Relaxed structures: H2CdO2

Biaxial strain was applied to H2CdO2 in the (0001) plane. Positive strain is tensile. Indices refer to the conventional cell of the ordered crystal (P-3m1). The atoms and the rest of the lattice relaxed, so that the only stress is the imposed one.

H2CdO2 (P-3m1), relaxed in r2SCAN+D4 (VASP):
{"group": "P-3m1", "cell": {"a": 3.514, "c": 4.574}, "sites": [["Cd", "1a", 0, 0, 0], ["H", "2d", "1/3", "2/3", 0.4542], ["O", "2d", "1/3", "2/3", 0.2426]]}

H2CdO2 (P-3m1), -0.8% biaxial strain in the (0001) plane, relaxed in PBE+D3(BJ) (VASP):
{"group": "P-3m1", "cell": {"a": 3.525, "c": 4.614}, "sites": [["Cd", "1a", 0, 0, 0], ["H", "2d", "1/3", "2/3", 0.4544], ["O", "2d", "1/3", "2/3", 0.243]]}

H2CdO2 (P-3m1), -0.8% biaxial strain in the (0001) plane, relaxed in LDA (SIESTA):
{"group": "P-3m1", "cell": {"a": 3.42, "c": 4.364}, "sites": [["Cd", "1a", 0, 0, 0], ["H", "2d", "1/3", "2/3", 0.4826], ["O", "2d", "1/3", "2/3", 0.2546]]}

H2CdO2 (P-3m1), -1.6% biaxial strain in the (0001) plane, relaxed in PBE+D3(BJ) (VASP):
{"group": "P-3m1", "cell": {"a": 3.496, "c": 4.646}, "sites": [["Cd", "1a", 0, 0, 0], ["H", "2d", "1/3", "2/3", 0.4544], ["O", "2d", "1/3", "2/3", 0.2445]]}

H2CdO2 (P-3m1), -1.6% biaxial strain in the (0001) plane, relaxed in LDA (SIESTA):
{"group": "P-3m1", "cell": {"a": 3.392, "c": 4.403}, "sites": [["Cd", "1a", 0, 0, 0], ["H", "2d", "1/3", "2/3", 0.482], ["O", "2d", "1/3", "2/3", 0.256]]}

H2CdO2 (P-3m1), -2.4% biaxial strain in the (0001) plane, relaxed in PBE+D3(BJ) (VASP):
{"group": "P-3m1", "cell": {"a": 3.468, "c": 4.677}, "sites": [["Cd", "1a", 0, 0, 0], ["H", "2d", "1/3", "2/3", 0.4544], ["O", "2d", "1/3", "2/3", 0.2459]]}

H2CdO2 (P-3m1), -2.4% biaxial strain in the (0001) plane, relaxed in r2SCAN+D4 (VASP):
{"group": "P-3m1", "cell": {"a": 3.43, "c": 4.674}, "sites": [["Cd", "1a", 0, 0, 0], ["H", "2d", "1/3", "2/3", 0.4538], ["O", "2d", "1/3", "2/3", 0.2468]]}

H2CdO2 (P-3m1), -2.4% biaxial strain in the (0001) plane, relaxed in LDA (SIESTA):
{"group": "P-3m1", "cell": {"a": 3.365, "c": 4.44}, "sites": [["Cd", "1a", 0, 0, 0], ["H", "2d", "1/3", "2/3", 0.4815], ["O", "2d", "1/3", "2/3", 0.2575]]}

H2CdO2 (P-3m1), -2.4% biaxial strain in the (0001) plane, other dimensions held, relaxed in PBE+D3(BJ) (VASP):
{"group": "P-3m1", "cell": {"a": 3.468, "c": 4.583}, "sites": [["Cd", "1a", 0, 0, 0], ["H", "2d", "1/3", "2/3", 0.4618], ["O", "2d", "1/3", "2/3", 0.2491]]}

H2CdO2 (P-3m1), -2.4% biaxial strain in the (0001) plane, other dimensions held, relaxed in LDA (SIESTA):
{"group": "P-3m1", "cell": {"a": 3.365, "c": 4.329}, "sites": [["Cd", "1a", 0, 0, 0], ["H", "2d", "1/3", "2/3", 0.4904], ["O", "2d", "1/3", "2/3", 0.2607]]}
